Crystal record: NbVRe2 (Fm-3m)

This crystal was modelled from NbVMo2 (Fm-3m) by replacing Mo by Re.

How was it computed?
Structure relaxed by r2SCAN in our DFT code. Relaxed separately: the hybrid HSE06 (our DFT code).

Computing times, on virtual CPUs of a shared AMD EPYC server
Method | k-points | One run
r2SCAN (our DFT code) | 11×11×11 | 20 s on 1 CPU
OFR2 (VASP) | 11×11×11 | not given
r2SCAN+SOC (our DFT code) | 11×11×11 | 35 s on 1 CPU
HSE06 (our DFT code) | 9×9×9 | 25 s on 4 CPUs
One run is the wall time to compute the 4-atom cell from scratch, at fixed geometry with those k-points, plus any analysis of its bands, orbitals and charges, which differs between methods.

The plasma energy is the unscreened one, from the bands' slopes on the Fermi surface, which was sampled on a fine grid of its own, and not on the k-mesh. It is not the plasmon's energy, which is shifted by transitions between bands. Among metals that have been measured, Drude fits to optical data mostly come within 10% of such values for simple and noble metals. They are up to about 40% lower for transition metals and their compounds, and lower still for strongly correlated ones. Spin-orbit coupling can matter with Re: in tests on metals with 5d elements, it lowered the plasma energy by 5% typically and 17% at most. The resistivity is only the part that phonons cause in a perfect, ordered crystal, by the Boltzmann equation with harmonic phonons and no thermal expansion. ABINIT's is scaled to our DFT code's PBEsol plasma energy. In tests, half of 74 compounds measured 1.1 to 2 times r2SCAN's value, or 1.2 to 2.1 times PBEsol's, in part from their defects. A quarter measured more, carbides often several times as much, and a few about a third less than was computed. Spin-orbit coupling is left out, and can matter with Re: in tests with Ta, W, Re, Ir and Pt, leaving it out put the resistivity 4 to 36% low. HSE06 tends to make a metal's bands too wide and its moments too large, so a GGA is often nearer to measurement.

Where are the atoms?
The crystal is cubic (Fm-3m). Its primitive cell in extended XYZ format, in Å:
4
Lattice="0 3.1104 3.1104 3.1104 0 3.1104 3.1104 3.1104 0" pbc="T T T"
V 3.11 3.11 3.11
Nb 0 0 0
Re 1.555 1.555 1.555
Re 4.666 4.666 4.666

What does the calculation predict?
Method | Formation energy (eV/atom) | Volume per atom (Å³) | Resistivity from phonons at 300 K (mean over directions), in μΩ cm | Drude plasma energy (mean over directions), in eV
r2SCAN | −0.341 | 15.05 | 12.6 | 3.97
HSE06 | −0.431 | 14.88 | n/a | n/a

It has no band gap in r2SCAN, and the states at the Fermi level are mainly Re d, V d and Nb d. It has none in HSE06 either.

What is known of its stability?
At 0 K, r2SCAN finds no imaginary vibration in a supercell of 256 atoms.